Relaxed structures: Ti2TaNi2Al5

Films of Ti2TaNi2Al5 with (101) faces were cut to different thicknesses. Each has the bulk's composition, and bare surfaces. Indices refer to the conventional cell of the ordered crystal (P4/mbm). The in-plane lattice was held at the bulk's, and all atoms relaxed.

The (101) surface of Ti2TaNi2Al5 (P4/mbm), 3.6 Å film, relaxed in r2SCAN:
20
Lattice="8.6442 0 0 0 9.4932 0 0 0 16.2725" pbc="T T F"
Al 4.561 6.054 6.491
Al 7.004 7.272 6.498
Al 2.615 7.88 6.471
Ti 7.184 2.833 7.424
Ti 1.586 5.33 7.411
Ni 4.81 8.317 7.492
Al 4.79 1.335 7.595
Ni 7.596 5.26 7.742
Al 6.92 9.41 7.917
Ta 0.476 7.763 8.023
Ta 4.798 4.049 8.249
Al 2.598 2.403 8.355
Ni 3.274 6.552 8.53
Al 0.468 0.984 8.677
Ni 0.488 3.495 8.781
Ti 2.862 8.979 8.848
Ti 5.908 6.482 8.861
Al 6.938 3.932 9.802
Al 2.682 4.54 9.774
Al 0.239 5.758 9.781

The (101) surface of Ti2TaNi2Al5 (P4/mbm), 3.6 Å film, relaxed in PBEsol:
20
Lattice="8.6246 0 0 0 9.4694 0 0 0 16.2725" pbc="T T F"
Al 4.538 6.08 6.486
Al 2.58 7.932 6.492
Al 7.034 7.286 6.56
Ti 7.193 2.767 7.424
Ti 1.59 5.364 7.414
Al 4.772 1.309 7.525
Ni 4.798 8.302 7.513
Ni 7.575 5.199 7.735
Al 2.547 2.451 8.116
Ta 0.496 7.77 8.118
Ta 4.808 4.012 8.155
Al 6.86 9.332 8.156
Ni 3.263 6.583 8.538
Al 0.46 1.004 8.748
Ni 0.486 3.48 8.76
Ti 2.88 9.016 8.849
Ti 5.902 6.418 8.858
Al 2.722 4.497 9.713
Al 6.892 3.851 9.78
Al 0.226 5.703 9.786

The (101) surface of Ti2TaNi2Al5 (P4/mbm), 5.3 Å film, relaxed in r2SCAN:
30
Lattice="8.6442 0 0 0 9.4932 0 0 0 18.053" pbc="T T F"
Al 8.107 6.525 6.69
Ni 0.449 3.359 6.792
Al 1.796 7.798 6.958
Al 4.384 7.972 7.071
Ti 6.786 2.578 7.3
Al 6.738 9.031 7.273
Al 4.545 1.172 7.488
Al 0.377 0.83 7.62
Al 2.315 2.56 8.037
Ni 7.368 4.809 8.012
Ta 4.459 4.087 8.083
Ti 1.523 5.31 8.253
Ni 3.397 6.716 8.756
Ti 6.04 6.547 8.857
Al 0 3.128 9.026
Ta 0 7.875 9.026
Ti 2.604 9.203 9.196
Ni 5.247 9.034 9.297
Ti 7.121 0.947 9.8
Ni 1.276 1.448 10.041
Ta 4.185 2.169 9.97
Al 6.329 3.696 10.016
Al 8.267 5.427 10.433
Al 4.099 5.084 10.565
Ti 1.858 3.679 10.753
Al 1.906 6.719 10.78
Al 4.26 7.777 10.982
Al 6.848 7.951 11.095
Ni 8.195 2.897 11.261
Al 0.537 9.224 11.363

The (101) surface of Ti2TaNi2Al5 (P4/mbm), 5.3 Å film, relaxed in PBEsol:
30
Lattice="8.6246 0 0 0 9.4694 0 0 0 18.053" pbc="T T F"
Al 8.181 6.326 6.744
Ni 0.441 3.616 6.808
Al 1.814 7.721 6.993
Al 4.396 7.941 7.033
Ti 6.816 2.567 7.255
Al 6.743 8.969 7.251
Al 4.581 1.18 7.485
Al 0.399 0.804 7.634
Al 2.318 2.585 7.917
Ta 4.505 4.074 8.108
Ni 7.244 4.755 8.08
Ti 1.584 5.277 8.366
Ni 3.445 6.717 8.773
Ti 6.011 6.551 8.895
Al 0 3.12 9.026
Ta 0 7.855 9.026
Ti 2.614 9.16 9.158
Ni 5.179 8.993 9.28
Ti 7.04 0.964 9.687
Ta 4.12 2.167 9.945
Ni 1.38 1.486 9.973
Al 6.307 3.655 10.136
Al 8.226 5.436 10.419
Al 4.044 5.061 10.568
Ti 1.809 3.674 10.798
Al 1.881 6.741 10.802
Al 4.229 7.769 11.02
Al 6.811 7.989 11.06
Ni 8.184 2.625 11.245
Al 0.443 9.384 11.309

The (101) surface of Ti2TaNi2Al5 (P4/mbm), 7.1 Å film, relaxed in r2SCAN:
40
Lattice="8.6442 0 0 0 9.4932 0 0 0 19.8335" pbc="T T F"
Al 8.141 6.814 6.689
Ti 6.988 2.622 6.921
Ni 0.869 3.174 6.93
Al 1.813 8.048 7.09
Al 4.373 8.382 7.123
Ta 4.501 4.097 7.359
Al 6.794 9.192 7.452
Ni 7.58 4.802 7.663
Al 0.499 0.868 7.78
Ti 1.574 5.286 7.988
Al 4.859 1.439 8.079
Al 2.524 2.609 8.553
Ti 5.949 6.464 8.552
Ni 3.367 6.848 8.566
Al 0.012 3.101 9.052
Ta 8.592 7.991 9.154
Al 6.167 3.663 9.336
Ni 5.325 8.85 9.502
Ti 2.722 9.227 9.712
Al 3.794 4.759 9.796
Al 8.116 5.435 10.037
Ti 7.044 0.967 10.122
Ni 1.003 1.344 10.331
Al 1.845 6.531 10.497
Ta 4.27 2.203 10.679
Al 4.334 7.093 10.782
Ni 7.689 3.346 11.267
Ti 1.627 3.73 11.282
Al 6.846 7.585 11.28
Ti 5.896 4.908 11.846
Al 0.537 8.755 11.754
Al 4.821 9.325 12.053
Ni 3.258 5.392 12.171
Al 2.472 1.002 12.381
Ta 0.178 6.097 12.474
Al 0.051 1.812 12.71
Al 6.135 2.146 12.743
Ni 5.191 7.02 12.903
Ti 2.666 7.571 12.913
Al 3.819 3.379 13.144

The (101) surface of Ti2TaNi2Al5 (P4/mbm), 7.1 Å film, relaxed in PBEsol:
40
Lattice="8.6246 0 0 0 9.4694 0 0 0 19.8335" pbc="T T F"
Al 8.12 6.772 6.759
Ti 6.958 2.603 6.925
Ni 0.828 3.161 6.928
Al 4.378 8.329 7.12
Al 1.811 7.999 7.181
Ta 4.52 4.099 7.384
Al 6.782 9.171 7.453
Ni 7.52 4.749 7.661
Al 0.507 0.863 7.777
Ti 1.595 5.247 7.982
Al 4.84 1.42 8.069
Al 2.516 2.605 8.528
Ti 5.936 6.428 8.578
Ni 3.409 6.783 8.56
Al 0.01 3.089 9.06
Ta 8.526 8.024 9.188
Al 6.149 3.618 9.378
Ni 5.323 8.826 9.501
Ti 2.727 9.217 9.701
Al 3.791 4.725 9.828
Al 8.103 5.443 10.005
Ti 7.04 0.951 10.133
Ni 1.01 1.342 10.332
Al 1.837 6.55 10.455
Ta 4.214 2.144 10.645
Al 4.322 7.079 10.774
Ni 7.722 3.386 11.274
Ti 1.623 3.74 11.255
Al 6.828 7.563 11.305
Al 0.528 8.749 11.765
Ti 5.907 4.921 11.851
Al 4.819 9.305 12.056
Ni 3.208 5.419 12.173
Al 2.469 0.997 12.381
Ta 0.208 6.07 12.449
Al 0.066 1.839 12.713
Al 6.123 2.169 12.653
Ni 5.14 7.007 12.906
Ti 2.645 7.566 12.908
Al 3.808 3.397 13.075
